Relaxed structures: AlInO3

One point defect at a time was put into AlInO3: Al vacancy; O interstitial; H interstitial. The perfect cell has 40 atoms. Its lattice was held, and the atoms relaxed.

A neutral O interstitial in AlInO3 (R3c), 40-atom cell, relaxed in PBE (VASP):
41
Lattice="5.1988 -3.0015 4.5055 0 6.003 4.5055 -5.1988 -3.0015 4.5055" pbc="T T T"
In -0.094 -0.034 1.722
O 1.494 0.277 3.415
O -0.998 1.189 3.43
O -0.462 -1.499 3.544
In -2.578 -1.516 3.917
In -0.008 3.016 3.905
In 2.603 -1.381 3.983
Al -0.008 0.007 4.735
O 3.059 -2.716 5.621
O -2.103 -2.955 5.688
O -4.162 -1.261 5.679
O -1.639 -0.331 5.678
O 3.616 -0.242 5.712
O 0.604 1.506 5.707
O -1.31 2.829 5.711
O 0.937 4.196 5.658
O 1.04 -1.16 5.77
O -1.887 4.119 6.042
In -0.039 -2.922 6.229
In 2.627 1.513 6.198
In -2.712 1.369 6.299
Al -2.642 -1.536 6.922
Al 2.571 -1.444 6.983
Al 0.063 2.944 7.023
O -0.551 -4.416 7.93
O -1.023 -1.803 7.933
O -3.62 2.692 7.902
O 1.64 2.788 7.891
O 1.535 -2.732 7.953
O -3.157 0.007 7.955
O 2.067 0.1 8.006
O -1.091 1.744 7.981
O 4.106 1.792 7.962
In -0.026 -0.012 8.472
Al 2.43 1.699 9.11
Al 0.008 -3.013 9.204
Al -2.618 1.51 9.248
O 0.839 1.287 10.107
O 0.5 -1.434 10.18
O -1.567 0.273 10.209
Al -0.042 0.055 11.459
